Relaxed structures: TaSi2

In TaSi2, one Ta atom in 9 was replaced by Al, Ga or Ge. All runs used one cell of 27 atoms, in which the atoms and the lattice relaxed.

Al substituting for Ta in TaSi2 (P3112), 1 in 9, relaxed in r2SCAN:
27
Lattice="4.7482 0 6.5915 -2.3697 4.1423 6.5884 -2.3697 -4.1423 6.5884" pbc="T T T"
Ta -1.213 -2.05 4.401
Si 1.132 -0.679 4.38
Si -1.174 0.679 4.371
Si -2.37 -2.881 6.588
Si 0.012 -1.318 6.576
Al -2.37 -0.004 6.588
Ta 2.36 -0.006 6.58
Si 0.018 1.313 6.606
Si -2.37 2.879 6.588
Si -1.24 -3.482 8.791
Ta 1.183 -2.078 8.775
Si -1.164 -0.669 8.804
Si 3.615 -0.654 8.784
Si 1.139 0.673 8.786
Ta -1.201 2.062 8.774
Si 1.249 -3.482 10.977
Ta -1.175 -2.078 10.993
Si -3.606 -0.654 10.984
Si 1.173 -0.669 10.964
Si -1.13 0.673 10.983
Ta 1.21 2.062 10.994
Si -0.003 -1.318 13.193
Ta -2.351 -0.006 13.188
Si -0.009 1.313 13.162
Ta 1.222 -2.05 15.367
Si -1.124 -0.679 15.388
Si 1.182 0.679 15.397

Al substituting for Ta in TaSi2 (P3112), 1 in 9, relaxed in PBEsol:
27
Lattice="4.7332 0 6.5907 -2.3618 4.1304 6.5872 -2.3618 -4.1304 6.5872" pbc="T T T"
Ta -1.209 -2.044 4.4
Si 1.134 -0.678 4.38
Si -1.172 0.68 4.368
Si -2.362 -2.869 6.587
Si 0.014 -1.328 6.575
Al -2.362 -0.008 6.587
Ta 2.353 -0.007 6.58
Si 0.018 1.322 6.605
Si -2.362 2.864 6.587
Si -1.229 -3.468 8.789
Ta 1.181 -2.073 8.773
Si -1.16 -0.67 8.805
Si 3.598 -0.656 8.783
Si 1.141 0.674 8.783
Ta -1.196 2.057 8.774
Si 1.239 -3.468 10.976
Ta -1.172 -2.073 10.992
Si -3.588 -0.656 10.982
Si 1.17 -0.67 10.96
Si -1.131 0.674 10.982
Ta 1.205 2.057 10.991
Si -0.004 -1.328 13.19
Ta -2.343 -0.007 13.185
Si -0.008 1.322 13.16
Ta 1.219 -2.044 15.365
Si -1.125 -0.678 15.385
Si 1.182 0.68 15.397

Ga substituting for Ta in TaSi2 (P3112), 1 in 9, relaxed in r2SCAN:
27
Lattice="4.7647 0 6.6259 -2.337 4.1759 6.5935 -2.337 -4.1759 6.5935" pbc="T T T"
Ta -1.208 -2.036 4.421
Si 1.127 -0.626 4.397
Si -1.217 0.735 4.384
Si -2.337 -3.072 6.594
Si 0.121 -1.38 6.575
Ga -2.337 -0.545 6.594
Ta 2.37 0.01 6.603
Si -0.007 1.34 6.629
Si -2.337 2.811 6.594
Si -1.192 -3.478 8.814
Ta 1.234 -2.058 8.799
Si -1.11 -0.603 8.848
Si 3.649 -0.623 8.826
Si 1.173 0.725 8.789
Ta -1.152 2.134 8.833
Si 1.283 -3.478 10.999
Ta -1.143 -2.058 11.014
Si -3.559 -0.623 10.987
Si 1.201 -0.603 10.965
Si -1.082 0.725 11.024
Ta 1.243 2.134 10.98
Si -0.03 -1.38 13.238
Ta -2.279 0.01 13.21
Si 0.098 1.34 13.184
Ta 1.298 -2.036 15.392
Si -1.036 -0.626 15.416
Si 1.307 0.735 15.429

Ga substituting for Ta in TaSi2 (P3112), 1 in 9, relaxed in PBEsol:
27
Lattice="4.7486 0 6.6286 -2.3286 4.156 6.5958 -2.3286 -4.156 6.5958" pbc="T T T"
Ta -1.203 -2.027 4.419
Si 1.129 -0.63 4.4
Si -1.21 0.729 4.381
Si -2.329 -3.029 6.596
Si 0.111 -1.39 6.579
Ga -2.329 -0.459 6.596
Ta 2.363 0.003 6.606
Si -0.004 1.334 6.632
Si -2.329 2.797 6.596
Si -1.181 -3.456 8.814
Ta 1.233 -2.054 8.797
Si 3.632 -0.626 8.828
Si 1.178 0.722 8.794
Ta -1.144 2.12 8.834
Si -1.104 -0.614 8.854
Si 1.272 -3.456 11.006
Ta -1.141 -2.054 11.023
Si -3.541 -0.626 10.992
Si 1.195 -0.614 10.966
Si -1.086 0.722 11.026
Ta 1.236 2.12 10.986
Si -0.02 -1.39 13.241
Ta -2.271 0.003 13.214
Si 0.096 1.334 13.189
Ta 1.295 -2.027 15.401
Si -1.037 -0.63 15.42
Si 1.302 0.729 15.44

Ge substituting for Ta in TaSi2 (P3112), 1 in 9, relaxed in r2SCAN:
27
Lattice="4.7592 0 6.639 -2.3358 4.191 6.6076 -2.3358 -4.191 6.6076" pbc="T T T"
Ta -1.216 -2.042 4.428
Si 1.115 -0.613 4.406
Si -1.224 0.743 4.388
Si -2.336 -3.103 6.608
Si 0.15 -1.437 6.575
Ge -2.336 -0.59 6.608
Ta 2.356 0.012 6.62
Si -0.004 1.384 6.644
Si -2.336 2.799 6.608
Si -1.185 -3.499 8.832
Ta 1.229 -2.061 8.829
Si 3.646 -0.62 8.844
Si 1.166 0.731 8.803
Si -1.109 -0.587 8.871
Ta -1.153 2.148 8.864
Si 1.273 -3.499 11.022
Ta -1.141 -2.061 11.025
Si -3.558 -0.62 11.01
Si 1.196 -0.587 10.984
Ta 1.24 2.148 10.99
Si -1.078 0.731 11.052
Ta -2.268 0.012 13.235
Si 0.091 1.384 13.21
Si -0.063 -1.437 13.279
Ta 1.303 -2.042 15.426
Si -1.027 -0.613 15.448
Si 1.311 0.743 15.467

Ge substituting for Ta in TaSi2 (P3112), 1 in 9, relaxed in PBEsol:
27
Lattice="4.7577 0 6.6406 -2.3259 4.1659 6.6026 -2.3259 -4.1659 6.6026" pbc="T T T"
Ta -1.208 -2.029 4.426
Si 1.128 -0.619 4.407
Si -1.214 0.738 4.381
Si -2.326 -3.056 6.603
Si 0.141 -1.427 6.58
Ge -2.326 -0.487 6.603
Ta 2.365 0.005 6.619
Si 0.008 1.359 6.645
Si -2.326 2.781 6.603
Si -1.17 -3.469 8.824
Ta 1.242 -2.055 8.819
Si 3.643 -0.623 8.843
Si 1.188 0.726 8.806
Si -1.089 -0.604 8.864
Ta -1.138 2.131 8.853
Si 1.276 -3.469 11.022
Ta -1.136 -2.055 11.027
Si -3.537 -0.623 11.003
Si 1.195 -0.604 10.981
Si -1.082 0.726 11.04
Ta 1.244 2.131 10.992
Ta -2.259 0.005 13.226
Si 0.098 1.359 13.201
Si -0.035 -1.427 13.265
Ta 1.314 -2.029 15.419
Si -1.022 -0.619 15.438
Si 1.32 0.738 15.465
